Relaxed structures: NaS

A uniaxial stress strained NaS along [1-100]. Positive strain is tensile. The atoms and the rest of the lattice relaxed, so that the only stress is the imposed one.

NaS (P-62m), -1% uniaxial strain along [1-100], relaxed in PBE (GPAW):
{"group": "Amm2", "cell": {"a": 5.389, "b": 13.155, "c": 7.7}, "sites": [["Na", "2a", 0, 0, 0.6907], ["Na", "2b", 0.5, 0, 0.3551], ["Na", "4d", 0, 0.1552, 0.1564], ["Na", "4e", 0.5, 0.178, 0.8211], ["S", "4c", 0.3009, 0, 0], ["S", "8f", 0.2007, 0.1666, 0.4998]]}

NaS (P-62m), -2% uniaxial strain along [1-100], relaxed in PBE (GPAW):
{"group": "Amm2", "cell": {"a": 5.396, "b": 13.022, "c": 7.728}, "sites": [["Na", "2a", 0, 0, 0.6922], ["Na", "2b", 0.5, 0, 0.3545], ["Na", "4d", 0, 0.155, 0.1575], ["Na", "4e", 0.5, 0.1782, 0.82], ["S", "4c", 0.3012, 0, 0.0001], ["S", "8f", 0.2004, 0.1666, 0.4995]]}

NaS (P-62m), -3% uniaxial strain along [1-100], relaxed in PBE (GPAW):
{"group": "Amm2", "cell": {"a": 5.405, "b": 12.889, "c": 7.756}, "sites": [["Na", "2a", 0, 0, 0.6938], ["Na", "2b", 0.5, 0, 0.3538], ["Na", "4d", 0, 0.1548, 0.1586], ["Na", "4e", 0.5, 0.1784, 0.8189], ["S", "4c", 0.3016, 0, 0.0001], ["S", "8f", 0.2001, 0.1666, 0.4993]]}

NaS (P-62m), -3% uniaxial strain along [1-100], other dimensions held, relaxed in PBE (GPAW):
{"group": "Amm2", "cell": {"a": 5.383, "b": 12.889, "c": 7.672}, "sites": [["Na", "2a", 0, 0, 0.6932], ["Na", "2b", 0.5, 0, 0.3545], ["Na", "4d", 0, 0.1547, 0.1578], ["Na", "4e", 0.5, 0.1785, 0.8193], ["S", "4c", 0.301, 0, 0.0001], ["S", "8f", 0.2008, 0.1666, 0.4995]]}
